Tetragonal Hf2TiVN4 from first principles

The starting structure is that of TiN (Fm-3m), with 1/2 of the Ti replaced by Hf and 1/4 of the Ti replaced by V in one ordered arrangement.

How was it computed?
VASP relaxed the cell in r2SCAN, with PBE PAW potentials (N, Ti_sv, V_sv, Hf_pv), a 520 eV cutoff, Gaussian smearing of 0.1 eV. A copy was also relaxed with PBEsol (VASP) and the machine-learned potential PET-OMat-S.

Computing times, on virtual CPUs of a shared Intel Xeon server
Method | k-points | One run
r2SCAN (VASP) | 12×12×4 | not given
r2SCAN (GPAW) | 12×12×4 | 4.2 min on 8 CPUs
PBEsol (VASP) | 12×12×4 | not given
revTPSS (VASP) | 12×12×4 | not given
PET-OMat-S | n/a | under 1 s on 1 CPU
One run is the wall time to compute the 8-atom cell from scratch, at fixed geometry with those k-points, plus any analysis of its bands, orbitals and charges, which differs between methods.

A machine-learned potential finds that this structure, once disturbed, distorts and gains at least 7 meV per atom. The density of states is a broadened average over interpolated bands, and can be 20% or more from the value at the Fermi level itself. The k-mesh alone can make changes of about 3% in the density of states, so its trend here is hardly resolved.

Where are the atoms?
data_Hf2TiVN4
_symmetry_space_group_name_H-M 'P4mm'
_symmetry_Int_Tables_number 99
_cell_length_a 3.097
_cell_length_b 3.097
_cell_length_c 8.778
_cell_angle_alpha 90
_cell_angle_beta 90
_cell_angle_gamma 90
loop_
_atom_site_label
_atom_site_fract_x
_atom_site_fract_y
_atom_site_fract_z
N1 0 0 0.2516
N2 0.5 0.5 0.5041
N3 0 0 0.745
N4 0.5 0.5 0.9991
Ti1 0 0 0.5193
V1 0.5 0.5 0.7365
Hf1 0 0 0.9815
Hf2 0.5 0.5 0.2629

What is known of its stability?
At 0 K, PET-OMat-S finds it unstable, with imaginary vibration in a supercell of 32 atoms (down to 124i cm⁻¹).

What does the calculation predict?
Formation energy (eV/atom): r2SCAN gives −1.766, PBEsol gives −1.733, PET-OMat-S gives −1.590
Volume per atom (Å³): r2SCAN gives 10.52, PBEsol gives 10.30, PET-OMat-S gives 10.67
Bulk modulus (GPa): PET-OMat-S gives 246
Density of states at E_F (states/eV per atom): r2SCAN gives 0.49, PBEsol gives 0.49

It has no band gap in r2SCAN.